Relaxed structures: Ga2SbAs

Shear strain was applied to Ga2SbAs between [100] and [001]. The strain is the decrease of the right angle between them, in hundredths of a radian. Indices refer to the conventional cell of the ordered crystal (P-4m2). On the cubic axes of the simpler crystal in which As and Sb aren't told apart, [001] is of the type <100> and [100] is of the type <110>. Only the atoms relaxed in the strained cells.

Ga2SbAs (P-4m2), relaxed in LDA (GPAW):
{"group": "P-4m2", "cell": {"a": 4.136, "c": 17.461}, "sites": [["As", "1a", 0, 0, 0], ["As", "2f", 0.5, 0.5, 0.1552], ["Ga", "2g", 0, 0.5, 0.2331], ["Ga", "2g", 0, 0.5, 0.589], ["Ga", "2g", 0, 0.5, 0.9225], ["Sb", "1c", 0.5, 0.5, 0.5], ["Sb", "2e", 0, 0, 0.3221]]}

Ga2SbAs (P-4m2), +1.12% shear strain between [100] and [001], relaxed in LDA (GPAW):
{"group": "Pm", "cell": {"a": 4.136, "b": 4.136, "c": 17.461, "beta": 90.64}, "sites": [["As", "1a", 0.5009, 0, 0.75], ["As", "1b", 0.0017, 0.5, 0.9052], ["As", "1b", 0.9994, 0.5, 0.5948], ["Ga", "1a", 0.0007, 0, 0.9831], ["Ga", "1a", 0.9978, 0, 0.339], ["Ga", "1a", 0.9987, 0, 0.6725], ["Ga", "1b", 0.4973, 0.5, 0.5169], ["Ga", "1b", 0.4989, 0.5, 0.161], ["Ga", "1b", 0.4996, 0.5, 0.8275], ["Sb", "1a", 0.5003, 0, 0.4279], ["Sb", "1a", 0.5032, 0, 0.0722], ["Sb", "1b", 0.0014, 0.5, 0.25]]}

Ga2SbAs (P-4m2), +2.25% shear strain between [100] and [001], relaxed in LDA (GPAW):
{"group": "Pm", "cell": {"a": 4.136, "b": 4.136, "c": 17.462, "beta": 91.29}, "sites": [["As", "1a", 0.5018, 0, 0.75], ["As", "1b", 0.0035, 0.5, 0.9052], ["As", "1b", 0.999, 0.5, 0.5948], ["Ga", "1a", 0.0012, 0, 0.9831], ["Ga", "1a", 0.9956, 0, 0.339], ["Ga", "1a", 0.9975, 0, 0.6725], ["Ga", "1b", 0.4946, 0.5, 0.5169], ["Ga", "1b", 0.4978, 0.5, 0.1609], ["Ga", "1b", 0.4992, 0.5, 0.8275], ["Sb", "1a", 0.5007, 0, 0.4279], ["Sb", "1a", 0.5062, 0, 0.0722], ["Sb", "1b", 0.0029, 0.5, 0.25]]}

Ga2SbAs (P-4m2), +3.38% shear strain between [100] and [001], relaxed in LDA (GPAW):
{"group": "Pm", "cell": {"a": 4.137, "b": 4.136, "c": 17.463, "beta": 91.94}, "sites": [["As", "1a", 0.5029, 0, 0.75], ["As", "1b", 0.0052, 0.5, 0.9053], ["As", "1b", 0.9984, 0.5, 0.5948], ["Ga", "1a", 0.0022, 0, 0.983], ["Ga", "1a", 0.994, 0, 0.339], ["Ga", "1a", 0.9965, 0, 0.6725], ["Ga", "1b", 0.4918, 0.5, 0.5169], ["Ga", "1b", 0.4955, 0.5, 0.1609], ["Ga", "1b", 0.4987, 0.5, 0.8275], ["Sb", "1a", 0.5018, 0, 0.4279], ["Sb", "1a", 0.5096, 0, 0.0722], ["Sb", "1b", 0.0033, 0.5, 0.2501]]}
